Trigonal Ag2BiNbO6 from first principles

This crystal was derived from Li2TaNbO6 (R3; itself made from LiTaO3 by substitution) by replacing Li by Ag, then replacing Ta by Bi.

How was it computed?
PBE: plane-wave DFT (GPAW), gave the structure
PBE0: hybrid DFT (VASP), at the PBE geometry
PET-OMat-S: machine-learned potential, relaxed for itself

Computing times, on virtual CPUs of a shared server
Method | k-points | One run
PBE (GPAW) | 6×6×6 | 3 min on 6 CPUs
PBE0 (VASP) | 3×3×3 | not given
PET-OMat-S | n/a | under 1 s on 1 CPU
One run is the wall time to compute the 10-atom cell from scratch, at fixed geometry with those k-points, plus any analysis of its bands, orbitals and charges, which differs between methods.

The PBE0 k-mesh misses a band edge, which was reached by a step of 0.31 eV along the PBE bands. Spin-orbit coupling is left out of the properties listed below, though the crystal holds Bi.

What does the calculation predict?
Property | Method and value
Band gap (eV) | PBE gives 0.13, PBE0 gives 1.84
Formation energy (eV/atom) | PBE gives −1.159
Volume per atom (Å³) | PBE gives 13.16, PET-OMat-S gives 13.39
Bulk modulus (GPa) | PET-OMat-S gives 136

What is known of its stability?
At 0 K, PET-OMat-S finds no imaginary vibration in a supercell of 80 atoms.

Where are the atoms?
The crystal is trigonal (R-3). Its primitive cell in POSCAR format:
Ag2BiNbO6
1.0
2.8298 1.6338 4.7438
-2.8298 1.6338 4.7438
0 -3.2676 4.7438
Ag O Nb Bi
2 6 1 1
Direct
0.2465 0.2465 0.2465
0.7488 0.7488 0.7488
0.847 0.668 0.2373
0.3273 0.758 0.1483
0.758 0.1483 0.3273
0.1483 0.3273 0.758
0.2373 0.847 0.668
0.668 0.2373 0.847
0.9976 0.9976 0.9976
0.4976 0.4976 0.4976

Nb has 6 O at 2.00 Å; Ag has 3 O at 2.33 Å; Bi has 6 O at 2.16 Å.